CuGe2P3 (Cc)

The starting structure is a calculated one from the Alexandria database (agm005664094).

r2SCAN: meta-GGA DFT (our DFT code), gave the structure
HSE06: hybrid DFT (our DFT code), at the r2SCAN geometry
PBEsol: plane-wave DFT (our DFT code), relaxed for itself
PET-OMAD-S: machine-learned potential, relaxed for itself

Computing times, on virtual CPUs of a shared AMD EPYC server
Method | k-points | One run
r2SCAN (our DFT code) | 5×5×4 | 2.3 min on 1 CPU
r2SCAN (VASP) | 5×5×4 | not given
PBEsol (our DFT code) | 5×5×4 | 55 s on 1 CPU
r2SCAN+D3(BJ)-ATM (our DFT code) | 5×5×4 | 62 s on 1 CPU
HSE06 (our DFT code) | 3×3×2 | 98 s on 1 CPU
HSEsol (our DFT code) | 3×3×2 | 76 s on 1 CPU
PET-OMAD-S | n/a | under 1 s on 1 CPU
One run is the wall time to compute the 12-atom cell from scratch, at fixed geometry with those k-points, plus any analysis of its bands, orbitals and charges, which differs between methods.

The formation energy's elemental references include orthorhombic P.

data_CuGe2P3
_symmetry_space_group_name_H-M 'Cc'
_symmetry_Int_Tables_number 9
_cell_length_a 6.535
_cell_length_b 11.347
_cell_length_c 6.551
_cell_angle_alpha 90
_cell_angle_beta 109.22
_cell_angle_gamma 90
loop_
_atom_site_label
_atom_site_fract_x
_atom_site_fract_y
_atom_site_fract_z
P1 0.3906 0.4219 0.1374
P2 0.3814 0.7469 0.123
P3 0.3654 0.0821 0.1262
Cu1 0.0008 0.0843 0.001
Ge1 0.4974 0.2522 0.0065
Ge2 0.0185 0.4177 0.0081

Cu has 4 P at 2.25 to 2.27 Å; Ge has 4 P at 2.30 to 2.37 Å.

Property | r2SCAN | HSE06 | PBEsol | PET-OMAD-S
Band gap (eV) | 0.19 | 0.65 | 0.00 | n/a
Formation energy (eV/atom) | −0.142 | n/a | −0.115 | −0.112
Volume per atom (Å³) | 19.11 | n/a | 18.96 | 18.95
Bulk modulus (GPa) | n/a | n/a | 90 | 87
Shear modulus (GPa) | n/a | n/a | 54 | 42
Debye temperature from elasticity (K) | n/a | n/a | 434 | 387
Highest TO phonon at Γ (cm⁻¹) | n/a | n/a | 391 | 383

A sample of this composition has been made, with a cell that fits F-43m (Omar, 1985).

At 0 K, PBEsol finds no imaginary vibration at the zone centre.